Relaxed structures: Sn5TeSe4

In Sn5TeSe4 at 3 GPa, every Sn atom was replaced by Ge or Pb. Each began in the structure of Sn5TeSe4, and the atoms and the lattice relaxed at 3 GPa within its symmetry.

Sn5TeSe4 (C2/m), at 3 GPa, relaxed in r2SCAN (VASP):
{"group": "C2/m", "cell": {"a": 14.008, "b": 4.235, "c": 10.353, "beta": 119.4}, "sites": [["Se", "4i", 0.0935, 0.5, 0.8937], ["Se", "4i", 0.204, 0, 0.2933], ["Sn", "2a", 0, 0, 0], ["Sn", "4i", 0.1062, 0.5, 0.3926], ["Sn", "4i", 0.2036, 0, 0.8097], ["Te", "2c", 0, 0, 0.5]]}

Sn5TeSe4 (C2/m), at 3 GPa, relaxed in SOGGA (VASP):
{"group": "C2/m", "cell": {"a": 13.78, "b": 4.168, "c": 10.162, "beta": 119.34}, "sites": [["Se", "4i", 0.0929, 0.5, 0.8933], ["Se", "4i", 0.2049, 0, 0.2931], ["Sn", "2a", 0, 0, 0], ["Sn", "4i", 0.1082, 0.5, 0.3944], ["Sn", "4i", 0.2035, 0, 0.812], ["Te", "2c", 0, 0, 0.5]]}

Ge5TeSe4 (C2/m), at 3 GPa, relaxed in r2SCAN (VASP):
{"group": "C2/m", "cell": {"a": 13.132, "b": 3.968, "c": 9.709, "beta": 119.44}, "sites": [["Ge", "2a", 0, 0, 0], ["Ge", "4i", 0.1031, 0.5, 0.3898], ["Ge", "4i", 0.2045, 0, 0.8076], ["Se", "4i", 0.0947, 0.5, 0.8952], ["Se", "4i", 0.203, 0, 0.2937], ["Te", "2c", 0, 0, 0.5]]}

Ge5TeSe4 (C2/m), at 3 GPa, relaxed in PBEsol (GPAW):
{"group": "C2/m", "cell": {"a": 12.999, "b": 3.926, "c": 9.6, "beta": 119.44}, "sites": [["Ge", "2a", 0, 0, 0], ["Ge", "4i", 0.1057, 0.5, 0.393], ["Ge", "4i", 0.2039, 0, 0.8094], ["Se", "4i", 0.095, 0.5, 0.8956], ["Se", "4i", 0.2038, 0, 0.2947], ["Te", "2c", 0, 0, 0.5]]}

Ge5TeSe4 (C2/m), at 3 GPa, relaxed in SOGGA (VASP):
{"group": "C2/m", "cell": {"a": 12.931, "b": 3.906, "c": 9.545, "beta": 119.42}, "sites": [["Ge", "2a", 0, 0, 0], ["Ge", "4i", 0.1064, 0.5, 0.3934], ["Ge", "4i", 0.2039, 0, 0.8103], ["Se", "4i", 0.0946, 0.5, 0.8952], ["Se", "4i", 0.2042, 0, 0.2945], ["Te", "2c", 0, 0, 0.5]]}

Pb5TeSe4 (C2/m), at 3 GPa, relaxed in r2SCAN (VASP):
{"group": "C2/m", "cell": {"a": 14.38, "b": 4.342, "c": 10.628, "beta": 119.46}, "sites": [["Pb", "2a", 0, 0, 0], ["Pb", "4i", 0.1068, 0.5, 0.3938], ["Pb", "4i", 0.2035, 0, 0.81], ["Se", "4i", 0.0947, 0.5, 0.8953], ["Se", "4i", 0.2036, 0, 0.2944], ["Te", "2c", 0, 0, 0.5]]}

Pb5TeSe4 (C2/m), at 3 GPa, relaxed in PBEsol (GPAW):
{"group": "C2/m", "cell": {"a": 14.194, "b": 4.283, "c": 10.485, "beta": 119.47}, "sites": [["Pb", "2a", 0, 0, 0], ["Pb", "4i", 0.1075, 0.5, 0.3946], ["Pb", "4i", 0.2034, 0, 0.8108], ["Se", "4i", 0.0943, 0.5, 0.8946], ["Se", "4i", 0.2041, 0, 0.2943], ["Te", "2c", 0, 0, 0.5]]}

Pb5TeSe4 (C2/m), at 3 GPa, relaxed in SOGGA (VASP):
{"group": "C2/m", "cell": {"a": 14.148, "b": 4.268, "c": 10.45, "beta": 119.48}, "sites": [["Pb", "2a", 0, 0, 0], ["Pb", "4i", 0.108, 0.5, 0.3948], ["Pb", "4i", 0.2034, 0, 0.8114], ["Se", "4i", 0.0939, 0.5, 0.8942], ["Se", "4i", 0.2044, 0, 0.2941], ["Te", "2c", 0, 0, 0.5]]}
